Relaxed structures: Mg2Pt4Pd2B

In Mg2Pt4Pd2B, every Pd atom was replaced by Zn or Ag. Each began in the structure of Mg2Pt4Pd2B, and the atoms and the lattice relaxed within its symmetry.

Mg2Pt4Pd2B (I4/mmm), relaxed in vdW-DF2 (VASP):
{"group": "I4/mmm", "cell": {"a": 5.847, "c": 8.544}, "sites": [["B", "2a", 0, 0, 0], ["Mg", "4d", 0, 0.5, 0.25], ["Pd", "4e", 0, 0, 0.2555], ["Pt", "8h", 0.2432, 0.2432, 0.5]]}

Mg2Pt4Pd2B (I4/mmm), relaxed in LDA (SIESTA):
{"group": "I4/mmm", "cell": {"a": 5.598, "c": 8.108}, "sites": [["B", "2a", 0, 0, 0], ["Mg", "4d", 0, 0.5, 0.25], ["Pd", "4e", 0, 0, 0.2563], ["Pt", "8h", 0.2412, 0.2412, 0.5]]}

Mg2Pt4Zn2B (I4/mmm), relaxed in PBEsol (our DFT code):
{"group": "I4/mmm", "cell": {"a": 5.716, "c": 7.895}, "sites": [["B", "2a", 0, 0, 0], ["Mg", "4d", 0, 0.5, 0.25], ["Pt", "8h", 0.246, 0.246, 0.5], ["Zn", "4e", 0, 0, 0.279]]}

Mg2Pt4Zn2B (I4/mmm), relaxed in vdW-DF2 (VASP):
{"group": "I4/mmm", "cell": {"a": 6.028, "c": 7.996}, "sites": [["B", "2a", 0, 0, 0], ["Mg", "4d", 0, 0.5, 0.25], ["Pt", "8h", 0.2495, 0.2495, 0], ["Zn", "4e", 0, 0, 0.2871]]}

Mg2Pt4Zn2B (I4/mmm), relaxed in LDA (SIESTA):
{"group": "I4/mmm", "cell": {"a": 5.681, "c": 7.762}, "sites": [["B", "2a", 0, 0, 0], ["Mg", "4d", 0, 0.5, 0.25], ["Pt", "8h", 0.2451, 0.2451, 0.5], ["Zn", "4e", 0, 0, 0.2759]]}

Mg2Pt4Ag2B (I4/mmm), relaxed in PBEsol (our DFT code):
{"group": "I4/mmm", "cell": {"a": 5.685, "c": 8.354}, "sites": [["Ag", "4e", 0, 0, 0.2641], ["B", "2a", 0, 0, 0], ["Mg", "4d", 0, 0.5, 0.25], ["Pt", "8h", 0.2452, 0.2452, 0.5]]}

Mg2Pt4Ag2B (I4/mmm), relaxed in vdW-DF2 (VASP):
{"group": "I4/mmm", "cell": {"a": 5.933, "c": 8.687}, "sites": [["Ag", "4e", 0, 0, 0.2695], ["B", "2a", 0, 0, 0], ["Mg", "4d", 0, 0.5, 0.25], ["Pt", "8h", 0.2492, 0.2492, 0.5]]}

Mg2Pt4Ag2B (I4/mmm), relaxed in LDA (SIESTA):
{"group": "I4/mmm", "cell": {"a": 5.653, "c": 8.262}, "sites": [["Ag", "4e", 0, 0, 0.2641], ["B", "2a", 0, 0, 0], ["Mg", "4d", 0, 0.5, 0.25], ["Pt", "8h", 0.2448, 0.2448, 0.5]]}
